Relaxed structures: Ga3NPSb

Hydrostatic pressure was applied to Ga3NPSb. The atoms and the lattice relaxed at each pressure.

Ga3NPSb (P3m1), relaxed in mBEEF (VASP):
{"group": "P3m1", "cell": {"a": 3.799, "c": 9.553}, "sites": [["Ga", "1a", 0, 0, 0.6372], ["Ga", "1b", "1/3", "2/3", 0.969], ["Ga", "1c", "2/3", "1/3", 0.3831], ["N", "1a", 0, 0, 0.4337], ["P", "1b", "1/3", "2/3", 0.7264], ["Sb", "1c", "2/3", "1/3", 0.1006]]}

Ga3NPSb (P3m1), relaxed in HSEsol (our DFT code):
{"group": "P3m1", "cell": {"a": 3.752, "c": 9.471}, "sites": [["Ga", "1a", 0, 0, 0.6364], ["Ga", "1b", "1/3", "2/3", 0.9696], ["Ga", "1c", "2/3", "1/3", 0.3827], ["N", "1a", 0, 0, 0.432], ["P", "1b", "1/3", "2/3", 0.7266], ["Sb", "1c", "2/3", "1/3", 0.1026]]}

Ga3NPSb (P3m1), relaxed in HSE06 (our DFT code):
{"group": "P3m1", "cell": {"a": 3.789, "c": 9.543}, "sites": [["Ga", "1a", 0, 0, 0.6367], ["Ga", "1b", "1/3", "2/3", 0.9695], ["Ga", "1c", "2/3", "1/3", 0.3827], ["N", "1a", 0, 0, 0.4326], ["P", "1b", "1/3", "2/3", 0.7265], ["Sb", "1c", "2/3", "1/3", 0.102]]}

Ga3NPSb (P3m1), at 2 GPa, relaxed in r2SCAN (our DFT code):
{"group": "P3m1", "cell": {"a": 3.751, "c": 9.498}, "sites": [["Ga", "1a", 0, 0, 0.6364], ["Ga", "1b", "1/3", "2/3", 0.9678], ["Ga", "1c", "2/3", "1/3", 0.3845], ["N", "1a", 0, 0, 0.4319], ["P", "1b", "1/3", "2/3", 0.7262], ["Sb", "1c", "2/3", "1/3", 0.1032]]}

Ga3NPSb (P3m1), at 2 GPa, relaxed in PBEsol (our DFT code):
{"group": "P3m1", "cell": {"a": 3.71, "c": 9.586}, "sites": [["Ga", "1a", 0, 0, 0.6341], ["Ga", "1b", "1/3", "2/3", 0.9644], ["Ga", "1c", "2/3", "1/3", 0.3883], ["N", "1a", 0, 0, 0.4312], ["P", "1b", "1/3", "2/3", 0.7254], ["Sb", "1c", "2/3", "1/3", 0.1065]]}

Ga3NPSb (P3m1), at 2 GPa, relaxed in HSEsol (our DFT code):
{"group": "P3m1", "cell": {"a": 3.72, "c": 9.421}, "sites": [["Ga", "1a", 0, 0, 0.6361], ["Ga", "1b", "1/3", "2/3", 0.9694], ["Ga", "1c", "2/3", "1/3", 0.3829], ["N", "1a", 0, 0, 0.4312], ["P", "1b", "1/3", "2/3", 0.7267], ["Sb", "1c", "2/3", "1/3", 0.1037]]}

Ga3NPSb (P3m1), at 2 GPa, relaxed in HSE06 (our DFT code):
{"group": "P3m1", "cell": {"a": 3.755, "c": 9.488}, "sites": [["Ga", "1a", 0, 0, 0.6364], ["Ga", "1b", "1/3", "2/3", 0.9693], ["Ga", "1c", "2/3", "1/3", 0.3828], ["N", "1a", 0, 0, 0.4317], ["P", "1b", "1/3", "2/3", 0.7266], ["Sb", "1c", "2/3", "1/3", 0.1031]]}

Ga3NPSb (P3m1), at 4 GPa, relaxed in r2SCAN (our DFT code):
{"group": "P3m1", "cell": {"a": 3.72, "c": 9.448}, "sites": [["Ga", "1a", 0, 0, 0.6361], ["Ga", "1b", "1/3", "2/3", 0.9677], ["Ga", "1c", "2/3", "1/3", 0.3847], ["N", "1a", 0, 0, 0.4311], ["P", "1b", "1/3", "2/3", 0.7263], ["Sb", "1c", "2/3", "1/3", 0.1042]]}

Ga3NPSb (P3m1), at 4 GPa, relaxed in PBEsol (our DFT code):
{"group": "P3m1", "cell": {"a": 3.675, "c": 9.537}, "sites": [["Ga", "1a", 0, 0, 0.6337], ["Ga", "1b", "1/3", "2/3", 0.9643], ["Ga", "1c", "2/3", "1/3", 0.3883], ["N", "1a", 0, 0, 0.4302], ["P", "1b", "1/3", "2/3", 0.7257], ["Sb", "1c", "2/3", "1/3", 0.1079]]}

Ga3NPSb (P3m1), at 4 GPa, relaxed in HSEsol (our DFT code):
{"group": "P3m1", "cell": {"a": 3.691, "c": 9.376}, "sites": [["Ga", "1a", 0, 0, 0.6358], ["Ga", "1b", "1/3", "2/3", 0.9691], ["Ga", "1c", "2/3", "1/3", 0.383], ["N", "1a", 0, 0, 0.4305], ["P", "1b", "1/3", "2/3", 0.7269], ["Sb", "1c", "2/3", "1/3", 0.1046]]}

Ga3NPSb (P3m1), at 4 GPa, relaxed in HSE06 (our DFT code):
{"group": "P3m1", "cell": {"a": 3.724, "c": 9.442}, "sites": [["Ga", "1a", 0, 0, 0.6361], ["Ga", "1b", "1/3", "2/3", 0.9691], ["Ga", "1c", "2/3", "1/3", 0.383], ["N", "1a", 0, 0, 0.431], ["P", "1b", "1/3", "2/3", 0.7267], ["Sb", "1c", "2/3", "1/3", 0.1041]]}

Ga3NPSb (P3m1), at 6 GPa, relaxed in r2SCAN (our DFT code):
{"group": "P3m1", "cell": {"a": 3.691, "c": 9.405}, "sites": [["Ga", "1a", 0, 0, 0.6357], ["Ga", "1b", "1/3", "2/3", 0.9674], ["Ga", "1c", "2/3", "1/3", 0.3849], ["N", "1a", 0, 0, 0.4304], ["P", "1b", "1/3", "2/3", 0.7264], ["Sb", "1c", "2/3", "1/3", 0.1052]]}

Ga3NPSb (P3m1), at 6 GPa, relaxed in PBEsol (our DFT code):
{"group": "P3m1", "cell": {"a": 3.644, "c": 9.492}, "sites": [["Ga", "1a", 0, 0, 0.6333], ["Ga", "1b", "1/3", "2/3", 0.9641], ["Ga", "1c", "2/3", "1/3", 0.3881], ["N", "1a", 0, 0, 0.4294], ["P", "1b", "1/3", "2/3", 0.726], ["Sb", "1c", "2/3", "1/3", 0.1091]]}

Ga3NPSb (P3m1), at 6 GPa, relaxed in HSEsol (our DFT code):
{"group": "P3m1", "cell": {"a": 3.665, "c": 9.335}, "sites": [["Ga", "1a", 0, 0, 0.6355], ["Ga", "1b", "1/3", "2/3", 0.9689], ["Ga", "1c", "2/3", "1/3", 0.3832], ["N", "1a", 0, 0, 0.4299], ["P", "1b", "1/3", "2/3", 0.727], ["Sb", "1c", "2/3", "1/3", 0.1055]]}

Ga3NPSb (P3m1), at 6 GPa, relaxed in HSE06 (our DFT code):
{"group": "P3m1", "cell": {"a": 3.696, "c": 9.397}, "sites": [["Ga", "1a", 0, 0, 0.6358], ["Ga", "1b", "1/3", "2/3", 0.9689], ["Ga", "1c", "2/3", "1/3", 0.3832], ["N", "1a", 0, 0, 0.4303], ["P", "1b", "1/3", "2/3", 0.7269], ["Sb", "1c", "2/3", "1/3", 0.1049]]}

Ga3NPSb (P3m1), at 8 GPa, relaxed in r2SCAN (our DFT code):
{"group": "P3m1", "cell": {"a": 3.663, "c": 9.371}, "sites": [["Ga", "1a", 0, 0, 0.6353], ["Ga", "1b", "1/3", "2/3", 0.967], ["Ga", "1c", "2/3", "1/3", 0.3851], ["N", "1a", 0, 0, 0.4298], ["P", "1b", "1/3", "2/3", 0.7265], ["Sb", "1c", "2/3", "1/3", 0.1063]]}

Ga3NPSb (P3m1), at 8 GPa, relaxed in PBEsol (our DFT code):
{"group": "P3m1", "cell": {"a": 3.614, "c": 9.453}, "sites": [["Ga", "1a", 0, 0, 0.6329], ["Ga", "1b", "1/3", "2/3", 0.964], ["Ga", "1c", "2/3", "1/3", 0.3878], ["N", "1a", 0, 0, 0.4288], ["P", "1b", "1/3", "2/3", 0.7263], ["Sb", "1c", "2/3", "1/3", 0.1102]]}

Ga3NPSb (P3m1), at 8 GPa, relaxed in HSEsol (our DFT code):
{"group": "P3m1", "cell": {"a": 3.64, "c": 9.298}, "sites": [["Ga", "1a", 0, 0, 0.6352], ["Ga", "1b", "1/3", "2/3", 0.9687], ["Ga", "1c", "2/3", "1/3", 0.3834], ["N", "1a", 0, 0, 0.4293], ["P", "1b", "1/3", "2/3", 0.7271], ["Sb", "1c", "2/3", "1/3", 0.1063]]}

Ga3NPSb (P3m1), at 8 GPa, relaxed in HSE06 (our DFT code):
{"group": "P3m1", "cell": {"a": 3.67, "c": 9.357}, "sites": [["Ga", "1a", 0, 0, 0.6355], ["Ga", "1b", "1/3", "2/3", 0.9687], ["Ga", "1c", "2/3", "1/3", 0.3833], ["N", "1a", 0, 0, 0.4297], ["P", "1b", "1/3", "2/3", 0.727], ["Sb", "1c", "2/3", "1/3", 0.1058]]}
